Relaxed structures: Co2Sn3

The crystal structure of Co2Sn3 was changed from P63/mmc to R-3c or C2/m. The composition was held, and the atoms and the lattice relaxed within each structure's symmetry.

Co2Sn3 (P63/mmc), relaxed in r2SCAN (VASP):
{"group": "P6_3/mmc", "cell": {"a": 4.09, "c": 12.654}, "sites": [["Co", "4f", "1/3", "2/3", 0.1523], ["Sn", "2b", 0, 0, 0.25], ["Sn", "4f", "1/3", "2/3", 0.5703]]}

Co2Sn3 (R-3c), unstable to distortion according to a learned potential, relaxed in PBEsol (VASP):
{"group": "R-3c", "cell": {"a": 6.11, "c": 17.367}, "sites": [["Co", "12c", 0, 0, 0.1725], ["Sn", "18e", 0, 0.3527, 0.75]]}

Co2Sn3 (C2/m), relaxed in PBEsol (VASP):
{"group": "C2/m", "cell": {"a": 17.268, "b": 3.975, "c": 8.304, "beta": 103.03}, "sites": [["Co", "4i", 0.0507, 0.5, 0.8886], ["Co", "4i", 0.14, 0, 0.4535], ["Co", "4i", 0.1629, 0, 0.1251], ["Sn", "2a", 0, 0, 0], ["Sn", "4i", 0.0596, 0, 0.6733], ["Sn", "4i", 0.0987, 0.5, 0.2621], ["Sn", "4i", 0.1922, 0.5, 0.9469], ["Sn", "4i", 0.2212, 0.5, 0.6126]]}
